Relaxed structures: TaNbAl6

One point defect at a time was put into TaNbAl6: Al vacancy (next to 8 Al, 3 Nb and 1 Ta); Ta-on-Al antisite (next to 8 Al, 3 Nb and 1 Ta); Nb-on-Al antisite (next to 8 Al, 1 Nb and 3 Ta). The perfect cell has 24 atoms. Its lattice was held, and the atoms relaxed.

A neutral Ta-on-Al antisite (next to 8 Al, 3 Nb and 1 Ta) in TaNbAl6 (C2/m), 24-atom cell, relaxed in PBE (GPAW):
24
Lattice="4.7138 5.7847 0.0103 -4.7138 5.7847 -0.0103 -3.1708 0 7.0315" pbc="T T T"
Ta -0.011 3.852 0.008
Ta -0.011 7.717 0.008
Al -2.752 3.868 0.845
Al -2.752 7.702 0.845
Al 1.921 5.785 0.874
Al -0.791 1.936 1.761
Al -0.764 5.785 1.768
Al -0.791 9.633 1.761
Al 1.18 3.814 2.618
Al -3.569 5.785 2.625
Al 1.18 7.755 2.618
Nb -1.552 3.875 3.516
Nb 3.107 5.785 3.513
Nb -1.552 7.694 3.516
Al -4.328 3.869 4.419
Ta 0.391 5.785 4.398
Al -4.328 7.7 4.419
Al -2.409 1.931 5.261
Al -2.336 5.785 5.289
Al -2.409 9.639 5.261
Al -0.432 3.835 6.183
Al -5.111 5.785 6.162
Al -0.432 7.734 6.183
Ta 1.515 5.785 7.032

A neutral Nb-on-Al antisite (next to 8 Al, 1 Nb and 3 Ta) in TaNbAl6 (C2/m), 24-atom cell, relaxed in PBE (GPAW):
24
Lattice="4.7138 5.7847 0.0103 -4.7138 5.7847 -0.0103 -3.1708 0 7.0315" pbc="T T T"
Ta -4.697 5.785 0.002
Al -2.772 3.813 0.891
Al 1.983 5.785 0.888
Al -2.772 7.756 0.891
Al -0.796 1.935 1.767
Al -0.82 5.785 1.757
Al -0.796 9.634 1.767
Al -3.511 5.785 2.636
Al 1.165 3.87 2.664
Al 1.165 7.699 2.664
Nb -1.572 3.852 3.507
Nb -6.274 5.785 3.508
Nb -1.572 7.717 3.507
Al -4.321 3.832 4.37
Al 0.356 5.785 4.393
Al -4.321 7.737 4.37
Al -2.424 5.785 5.247
Al -2.342 1.928 5.28
Al -2.342 9.642 5.28
Al -0.427 3.873 6.134
Al -0.427 7.696 6.134
Nb -5.137 5.785 6.155
Ta -3.206 3.874 7.03
Ta -3.206 7.695 7.03
